Orthorhombic ZrCoSi3 from first principles

ZrCoSi3 was modelled from HfNiSi3 (P2/m) by replacing Hf by Zr, then replacing Ni by Co.

r2SCAN: meta-GGA DFT, gave the structure
HSE06: hybrid DFT, relaxed for itself
PBEsol: plane-wave DFT, relaxed for itself
PET-OMat-S: machine-learned potential, relaxed for itself

Computing times, on virtual CPUs of a shared AMD EPYC server
Method | k-points | One run
r2SCAN | 9×9×9 | 1.8 min on 1 CPU
PBEsol | 9×9×9 | 56 s on 1 CPU
r2SCAN+rVV10 | 9×9×9 | 68 s on 1 CPU
HSE03 | 9×9×9 | 1.9 min on 12 CPUs
HSE06 | 9×9×9 | 58 s on 12 CPUs
PET-OMat-S | n/a | under 1 s on 1 CPU
One run is the wall time to compute the 10-atom cell from scratch, at fixed geometry with those k-points, plus any analysis of its bands, orbitals and charges, which differs between methods.

The properties listed below are for a state with no moment on Co. HSE06 tends to make a metal's bands too wide and its moments too large, so a GGA is often nearer to measurement. The density of states is a broadened average over interpolated bands, and can be 20% or more from the value at the Fermi level itself.

Formation energy (eV/atom): r2SCAN gives −0.626, HSE06 gives −0.608, PBEsol gives −0.748, PET-OMat-S gives −0.634
Volume per atom (Å³): r2SCAN gives 14.85, HSE06 gives 14.65, PBEsol gives 14.67, PET-OMat-S gives 15.05
Bulk modulus (GPa): PBEsol gives 164, PET-OMat-S gives 145
Density of states at E_F (states/eV per atom): r2SCAN gives 0.29, HSE06 gives 0.22, PBEsol gives 0.31
Shear modulus (GPa): PBEsol gives 99, PET-OMat-S gives 88
Debye temperature from elasticity (K): PBEsol gives 583, PET-OMat-S gives 551

It has no band gap in r2SCAN, and the states at the Fermi level are mainly Co d, Zr d and Si p. It has none in HSE03 or HSE06 either.

At 0 K, PBEsol finds no imaginary vibration at the zone centre.

The crystal is orthorhombic (Cmmm). Its primitive cell in extended XYZ format, in Å:
10
Lattice="0 -0.7229 3.7666 3.7885 0 0 0 10.3984 0.043" pbc="T T T"
Si 0 8.873 1.703
Si 0 0.802 2.107
Si 1.894 1.168 0.224
Si 1.894 8.507 3.585
Si 1.894 5.673 1.089
Si 1.894 4.002 2.721
Co 1.894 7.781 1.493
Co 1.894 1.895 2.316
Zr 0 3.446 0.661
Zr 0 6.23 3.148